Relaxed structures: CdMnSe2

In CdMnSe2, every Se atom was replaced by S or Te. Each began in the structure of CdMnSe2, and the atoms and the lattice relaxed within its symmetry.

CdMnS2 (R-3m), held on the lattice of CdMnSe2, spin-polarized, relaxed in PBE (VASP):
{"group": "R-3m", "cell": {"a": 3.941, "c": 19.474}, "sites": [["Cd", "3a", 0, 0, 0], ["Mn", "3b", 0, 0, 0.5], ["S", "6c", 0, 0, 0.2439]]}
